Relaxed structures: Ga3Al3N4P2

In Ga3Al3N4P2, every Ga atom was replaced by B or In. Each began in the structure of Ga3Al3N4P2, and the atoms and the lattice relaxed within its symmetry.

In3Al3N4P2 (Cm), held on the lattice of Ga3Al3N4P2, relaxed in PBEsol (VASP):
{"group": "Cm", "cell": {"a": 12.272, "b": 3.364, "c": 8.13, "beta": 105.83}, "sites": [["Al", "2a", 0.057, 0.5, 0.0936], ["Al", "2a", 0.2772, 0, 0.0601], ["Al", "2a", 0.3824, 0.5, 0.8504], ["In", "2a", 0.1157, 0.5, 0.7613], ["In", "2a", 0.2248, 0, 0.3927], ["In", "2a", 0.4561, 0.5, 0.357], ["N", "2a", 0.0681, 0, 0.1994], ["N", "2a", 0.1976, 0.5, 0.0261], ["N", "2a", 0.356, 0, 0.2819], ["N", "2a", 0.3994, 0, 0.9568], ["P", "2a", 0.2436, 0.5, 0.599], ["P", "2a", 0.482, 0.5, 0.6616]]}
